Trigonal PtCo2NiSi8 from first principles

This crystal was modelled from RuCo2NiSi8 (R3m; itself made from CoSi2 by substitution) by replacing Ru by Pt.

Method
The geometry is from PBE (VASP, 450 eV cutoff) under symmetry constraints. Values from the machine-learned potential PET-OMat-S follow a separate relaxation.

Computing times, on virtual CPUs of a shared server
Method | k-points | One run
PBE (VASP) | 10×10×10 | 2.2 min on 6 CPUs
LAK (VASP) | 10×10×10 | 6.9 min on 12 CPUs
PET-OMat-S | n/a | under 1 s on 1 CPU
One run is the wall time to compute the 12-atom cell from scratch, at fixed geometry with those k-points, plus any analysis of its bands, orbitals and charges, which differs between methods.

The density of states is a broadened average over interpolated bands, and can be 20% or more from the value at the Fermi level itself. The properties listed below are for a state with no moment on Co or Ni.

Structure
The crystal is trigonal (R3m). Its primitive cell in fractional coordinates:
a, b, c = 3.858, 3.858, 13.038 Å; α, β, γ = 98.51°, 90°, 60°
Si 0.9424 0.1151 0.1727
Si 0.3165 0.367 0.0505
Si 0.1819 0.6362 0.4543
Si 0.5556 0.8888 0.3331
Si 0.4369 0.1263 0.6894
Si 0.8101 0.3799 0.5698
Si 0.6912 0.6177 0.9265
Si 0.0654 0.8693 0.8039
Co 0.4973 0.0053 0.508
Co 0.7498 0.5004 0.7505
Ni 0.0026 0.9948 0.9922
Pt 0.2503 0.4993 0.249

Properties
Formation energy (eV/atom): PBE gives −0.435, PET-OMat-S gives −0.424
Volume per atom (Å³): PBE gives 13.80, PET-OMat-S gives 13.77
Bulk modulus (GPa): PET-OMat-S gives 146
Density of states within 0.4 eV of E_F (states/eV per atom): PBE gives 0.23

It has no band gap in PBE. The tight-binding model GFN1-xTB has no result, as it relaxes the crystal to another structure.

Stability
At 0 K, PET-OMat-S finds no imaginary vibration in a supercell of 48 atoms.